Relaxed structures: MgZnO2

The crystal structure of MgZnO2 was changed from Pc to P3m1 or R-3m. The composition was held, and the atoms and the lattice relaxed within each structure's symmetry.

MgZnO2 (Pc), relaxed in PBEsol (VASP):
{"group": "Pc", "cell": {"a": 6.079, "b": 5.653, "c": 6.121, "beta": 115.64}, "sites": [["Mg", "2a", 0.0032, 0.4126, 0.0066], ["Mg", "2a", 0.7471, 0.0832, 0.2538], ["O", "2a", 0.1898, 0.4154, 0.8109], ["O", "2a", 0.4411, 0.0848, 0.5539], ["O", "2a", 0.6968, 0.4177, 0.3091], ["O", "2a", 0.9361, 0.0833, 0.0603], ["Zn", "2a", 0.2459, 0.0842, 0.7456], ["Zn", "2a", 0.5006, 0.4201, 0.4992]]}
